Relaxed structures: LaYCrN4

Films of LaYCrN4 were cut with (100) or (110) faces. Each has the bulk's composition, and bare surfaces. Indices refer to the conventional cell of the ordered crystal (P21/m). The in-plane lattice was held at the bulk's, and all atoms relaxed.

LaYCrN4 (P21/m), relaxed in PBEsol (VASP):
{"group": "P2_1/m", "cell": {"a": 5.528, "b": 5.436, "c": 6.871, "beta": 108.29}, "sites": [["Cr", "2e", 0.2625, 0.25, 0.1887], ["La", "2e", 0.2174, 0.75, 0.4316], ["N", "2e", 0.0634, 0.25, 0.3403], ["N", "2e", 0.0858, 0.25, 0.9376], ["N", "4f", 0.4695, 0.0035, 0.2439], ["Y", "2e", 0.2918, 0.75, 0.9608]]}

The (100) surface of LaYCrN4 (P21/m), 10.5 Å film, relaxed in r2SCAN (VASP):
28
Lattice="5.5322 0 0 0 6.915 0 0 0 23.1795" pbc="T T F"
N 0.061 4.137 6.635
N 2.706 4.137 6.635
Y 1.383 5.752 7.415
Cr 4.149 4.257 7.521
La 1.383 2.647 8.041
N 4.149 5.734 8.448
N 4.149 2.87 8.677
N 1.383 0.426 9.214
N 1.383 4.549 9.447
La 4.149 0.835 10.07
Cr 1.383 6.013 10.345
Y 4.149 4.392 10.458
N 0.033 6.042 11.422
N 2.733 6.042 11.422
N 2.799 2.551 11.757
N 5.5 2.551 11.757
Y 1.383 4.201 12.722
Cr 4.149 2.58 12.835
La 1.383 0.843 13.11
N 4.149 4.044 13.732
N 4.149 1.252 13.966
N 1.383 5.722 14.503
N 1.383 2.859 14.732
La 4.149 5.946 15.139
Cr 1.383 4.336 15.658
Y 4.149 2.841 15.765
N 2.827 4.455 16.544
N 5.472 4.455 16.544

The (100) surface of LaYCrN4 (P21/m), 10.5 Å film, relaxed in PBEsol (VASP):
28
Lattice="5.436 0 0 0 6.8715 0 0 0 23.1795" pbc="T T F"
N 0.068 4.118 6.662
N 2.65 4.118 6.662
Cr 4.077 4.239 7.545
Y 1.359 5.734 7.462
La 1.359 2.634 8.072
N 4.077 5.711 8.466
N 4.077 2.854 8.684
N 1.359 0.43 9.255
N 1.359 4.521 9.467
La 4.077 0.833 10.085
Cr 1.359 5.975 10.367
Y 4.077 4.364 10.458
N 0.021 6.008 11.44
N 2.697 6.008 11.44
N 2.739 2.531 11.739
N 5.415 2.531 11.739
Y 1.359 4.175 12.722
Cr 4.077 2.563 12.812
La 1.359 0.834 13.095
N 4.077 4.018 13.712
N 4.077 1.237 13.925
N 1.359 5.685 14.495
N 1.359 2.828 14.714
La 4.077 5.904 15.108
Cr 1.359 4.299 15.634
Y 4.077 2.804 15.717
N 2.786 4.421 16.518
N 5.368 4.421 16.518

The (110) surface of LaYCrN4 (P21/m), 7.6 Å film, relaxed in r2SCAN (VASP):
28
Lattice="6.915 0.0026 0 -1.7429 7.6555 0 0 0 20.3124" pbc="T T F"
N 0.258 0.934 6.444
N 4.769 2.817 6.519
Y 0.141 3.064 6.996
La 4.57 0.391 7.145
Cr 0.79 0.41 7.977
Cr 4.329 3.376 8.073
N 0.551 7.189 8.108
N 2.941 4.367 8.484
N 5.787 4.094 8.713
N 4.524 7.387 8.703
N 0.9 1.98 8.81
N 4.172 1.826 8.912
La 0.876 5.377 9.705
Y 4.327 5.595 10.092
Y 6.014 1.797 10.22
La 2.551 2.013 10.608
N -0.746 5.564 11.4
N 2.527 5.41 11.502
N 5.817 0.005 11.609
N 4.554 3.299 11.599
N 0.485 3.023 11.828
N 2.876 0.2 12.205
Cr -0.902 4.013 12.239
Cr 2.636 6.979 12.336
La -1.144 6.998 13.168
Y 3.285 4.326 13.317
N 5.572 4.575 13.793
N 3.168 6.456 13.868

The (110) surface of LaYCrN4 (P21/m), 7.6 Å film, relaxed in PBEsol (VASP):
28
Lattice="6.8715 -0.0001 0 -1.7348 7.5563 0 0 0 20.3124" pbc="T T F"
N 0.222 0.917 6.473
N 4.733 2.77 6.554
Y 0.117 3.035 7.001
La 4.562 0.367 7.165
Cr 0.79 0.415 7.989
Cr 4.296 3.32 8.102
N 0.547 7.088 8.09
N 2.925 4.318 8.512
N 5.751 4.024 8.736
N 4.502 7.303 8.73
N 0.912 1.976 8.805
N 4.132 1.784 8.928
La 0.868 5.294 9.687
Y 4.29 5.518 10.112
Y 5.983 1.774 10.2
La 2.534 1.998 10.626
N -0.73 5.508 11.385
N 2.49 5.316 11.507
N 4.523 3.268 11.576
N 4.037 7.545 11.582
N 0.477 2.974 11.8
N 2.855 0.204 12.222
Cr -0.894 3.972 12.211
Cr 2.612 6.877 12.323
La -1.16 6.925 13.147
Y 3.285 4.257 13.312
N 5.54 4.521 13.759
N 3.18 6.375 13.84
